Relaxed structures: Ta4CrC4

In Ta4CrC4, a fraction x of the Cr atoms was replaced by V. Every composition used one cell of 18 atoms with 2 of these sites, and the atoms and the lattice relaxed.

Ta8VCrC8 (P4/m), spin-polarized, relaxed in PBEsol (VASP):
{"group": "P4/m", "cell": {"a": 6.841, "c": 4.425}, "sites": [["C", "4j", 0.0957, 0.7063, 0], ["C", "4k", 0.2087, 0.4046, 0.5], ["Cr", "1d", 0.5, 0.5, 0.5], ["Ta", "4j", 0.194, 0.3923, 0], ["Ta", "4k", 0.1086, 0.6934, 0.5], ["V", "1a", 0, 0, 0]]}
